Relaxed structures: AlAs

Films of AlAs with (001) faces were cut to different thicknesses. Each has the bulk's composition, and bare surfaces. The in-plane lattice was held at the bulk's, and all atoms relaxed.

The (001) surface of AlAs (Fm-3m), 8.0 Å film, relaxed in PBE (VASP):
6
Lattice="3.7503 0 0 0 3.7503 0 0 0 18.3122" pbc="T T F"
As 1.875 1.875 6.408
Al 0 0 6.625
As 0 0 9.156
Al 1.875 1.875 9.156
Al 0 0 11.687
As 1.875 1.875 11.904

The (001) surface of AlAs (Fm-3m), 10.6 Å film, relaxed in PBE (VASP):
8
Lattice="3.7503 0 0 0 3.7503 0 0 0 20.9683" pbc="T T F"
As 1.875 1.875 6.346
Al 0 0 6.775
Al 1.875 1.875 8.934
As 0 0 9.314
As 1.875 1.875 11.654
Al 0 0 12.034
Al 1.875 1.875 14.194
As 0 0 14.622

The (001) surface of AlAs (Fm-3m), 13.3 Å film, relaxed in PBE (VASP):
10
Lattice="3.7503 0 0 0 3.7503 0 0 0 23.6244" pbc="T T F"
As 1.875 1.875 6.379
Al 0 0 6.699
Al 1.875 1.875 9.012
As 0 0 9.26
Al 0 0 11.812
As 1.875 1.875 11.812
As 0 0 14.365
Al 1.875 1.875 14.612
Al 0 0 16.926
As 1.875 1.875 17.246

The (001) surface of AlAs (Fm-3m), 15.9 Å film, relaxed in PBE (VASP):
12
Lattice="3.7503 0 0 0 3.7503 0 0 0 26.2805" pbc="T T F"
As 1.875 1.875 6.34
Al 0 0 6.724
Al 1.875 1.875 8.94
As 0 0 9.285
As 1.875 1.875 11.77
Al 0 0 11.91
Al 1.875 1.875 14.371
As 0 0 14.51
As 1.875 1.875 16.996
Al 0 0 17.34
Al 1.875 1.875 19.557
As 0 0 19.94
